Relaxed structures: YbB12

Films of YbB12 with (001) faces were cut to different thicknesses. Each has the bulk's composition, and bare surfaces. The in-plane lattice was held at the bulk's, and all atoms relaxed.

YbB12 (Fm-3m), relaxed in r2SCAN:
{"group": "Fm-3m", "cell": {"a": 7.463}, "sites": [["B", "48i", 0, 0.1688, 0.3312], ["Yb", "4a", 0, 0, 0]]}

The (001) surface of YbB12 (Fm-3m), 3.7 Å film, relaxed in r2SCAN:
13
Lattice="5.2775 0 0 0 5.2775 0 0 0 15.5092" pbc="T T F"
B 0.824 0.824 6.529
B 4.453 0.824 6.529
B 0.824 4.453 6.529
B 4.453 4.453 6.529
B 1.814 0 7.755
B 3.463 0 7.755
B 0 1.814 7.755
Yb 2.639 2.639 7.755
B 0 3.463 7.755
B 0.824 0.824 8.98
B 4.453 0.824 8.98
B 0.824 4.453 8.98
B 4.453 4.453 8.98

The (001) surface of YbB12 (Fm-3m), 3.7 Å film, relaxed in PBEsol:
13
Lattice="5.2546 0 0 0 5.2546 0 0 0 15.5092" pbc="T T F"
B 0.827 0.827 6.532
B 4.428 0.827 6.532
B 0.827 4.428 6.532
B 4.428 4.428 6.532
B 1.805 0 7.755
B 3.45 0 7.755
B 0 1.805 7.755
Yb 2.627 2.627 7.755
B 0 3.45 7.755
B 0.827 0.827 8.977
B 4.428 0.827 8.977
B 0.827 4.428 8.977
B 4.428 4.428 8.977

The (001) surface of YbB12 (Fm-3m), 7.5 Å film, relaxed in r2SCAN:
26
Lattice="5.2775 0 0 0 5.2775 0 0 0 19.2371" pbc="T T F"
B 0.822 0.822 6.636
B 4.456 0.822 6.636
B 0.822 4.456 6.636
B 4.456 4.456 6.636
B 1.821 0 7.765
B 3.456 0 7.765
B 0 1.821 7.765
Yb 2.639 2.639 7.797
B 0 3.456 7.765
B 0.877 0.877 9.04
B 4.4 0.877 9.04
B 0.877 4.4 9.04
B 4.4 4.4 9.04
B 1.762 1.762 10.197
B 3.516 1.762 10.197
B 1.762 3.516 10.197
B 3.516 3.516 10.197
Yb 0 0 11.44
B 2.639 0.818 11.472
B 0.818 2.639 11.472
B 4.46 2.639 11.472
B 2.639 4.46 11.472
B 1.817 1.817 12.602
B 3.461 1.817 12.602
B 1.817 3.461 12.602
B 3.461 3.461 12.602

The (001) surface of YbB12 (Fm-3m), 7.5 Å film, relaxed in PBEsol:
26
Lattice="5.2546 0 0 0 5.2546 0 0 0 19.2371" pbc="T T F"
B 0.824 0.824 6.636
B 4.43 0.824 6.636
B 0.824 4.43 6.636
B 4.43 4.43 6.636
B 1.811 0 7.774
B 3.443 0 7.774
B 0 1.811 7.774
Yb 2.627 2.627 7.83
B 0 3.443 7.774
B 0.874 0.874 9.038
B 4.38 0.874 9.038
B 0.874 4.38 9.038
B 4.38 4.38 9.038
B 1.753 1.753 10.199
B 3.502 1.753 10.199
B 1.753 3.502 10.199
B 3.502 3.502 10.199
Yb 0 0 11.407
B 2.627 0.816 11.463
B 0.816 2.627 11.463
B 4.438 2.627 11.463
B 2.627 4.438 11.463
B 1.803 1.803 12.601
B 3.452 1.803 12.601
B 1.803 3.452 12.601
B 3.452 3.452 12.601

The (001) surface of YbB12 (Fm-3m), 11.2 Å film, relaxed in r2SCAN:
39
Lattice="5.2775 0 0 0 5.2775 0 0 0 22.965" pbc="T T F"
B 0.82 0.82 6.627
B 4.457 0.82 6.627
B 0.82 4.457 6.627
B 4.457 4.457 6.627
B 1.821 0 7.758
B 3.456 0 7.758
B 0 1.821 7.758
Yb 2.639 2.639 7.806
B 0 3.456 7.758
B 0.883 0.883 9.026
B 4.394 0.883 9.026
B 0.883 4.394 9.026
B 4.394 4.394 9.026
B 1.754 1.754 10.205
B 3.524 1.754 10.205
B 1.754 3.524 10.205
B 3.524 3.524 10.205
Yb 0 0 11.483
B 2.639 0.858 11.483
B 0.858 2.639 11.483
B 4.419 2.639 11.483
B 2.639 4.419 11.483
B 1.754 1.754 12.76
B 3.524 1.754 12.76
B 1.754 3.524 12.76
B 3.524 3.524 12.76
B 0.883 0.883 13.939
B 4.394 0.883 13.939
B 0.883 4.394 13.939
B 4.394 4.394 13.939
B 1.821 0 15.207
B 3.456 0 15.207
B 0 1.821 15.207
Yb 2.639 2.639 15.159
B 0 3.456 15.207
B 0.82 0.82 16.338
B 4.457 0.82 16.338
B 0.82 4.457 16.338
B 4.457 4.457 16.338

The (001) surface of YbB12 (Fm-3m), 11.2 Å film, relaxed in PBEsol:
39
Lattice="5.2546 0 0 0 5.2546 0 0 0 22.965" pbc="T T F"
B 0.823 0.823 6.633
B 4.432 0.823 6.633
B 0.823 4.432 6.633
B 4.432 4.432 6.633
B 1.811 0 7.774
B 3.443 0 7.774
B 0 1.811 7.774
Yb 2.627 2.627 7.846
B 0 3.443 7.774
B 0.88 0.88 9.031
B 4.375 0.88 9.031
B 0.88 4.375 9.031
B 4.375 4.375 9.031
B 1.745 1.745 10.211
B 3.509 1.745 10.211
B 1.745 3.509 10.211
B 3.509 3.509 10.211
Yb 0 0 11.483
B 2.627 0.855 11.483
B 0.855 2.627 11.483
B 4.399 2.627 11.483
B 2.627 4.399 11.483
B 1.745 1.745 12.754
B 3.509 1.745 12.754
B 1.745 3.509 12.754
B 3.509 3.509 12.754
B 0.88 0.88 13.934
B 4.375 0.88 13.934
B 0.88 4.375 13.934
B 4.375 4.375 13.934
Yb 2.627 2.627 15.119
B 1.811 0 15.191
B 3.443 0 15.191
B 0 1.811 15.191
B 0 3.443 15.191
B 0.823 0.823 16.332
B 4.432 0.823 16.332
B 0.823 4.432 16.332
B 4.432 4.432 16.332
